Relaxed structures: V6CoCu

In V6CoCu, every V atom was replaced by Ti or Cr. Each began in the structure of V6CoCu, and the atoms and the lattice relaxed within its symmetry.

Cr6CoCu (P-6m2), held on the lattice of V6CoCu, spin-polarized, relaxed in PBE (VASP):
{"group": "P-6m2", "cell": {"a": 5.202, "c": 4.446}, "sites": [["Co", "1b", 0, 0, 0.5], ["Cr", "3j", 0.3605, 0.1803, 0], ["Cr", "3k", 0.5052, 0.0105, 0.5], ["Cu", "1c", "1/3", "2/3", 0]]}
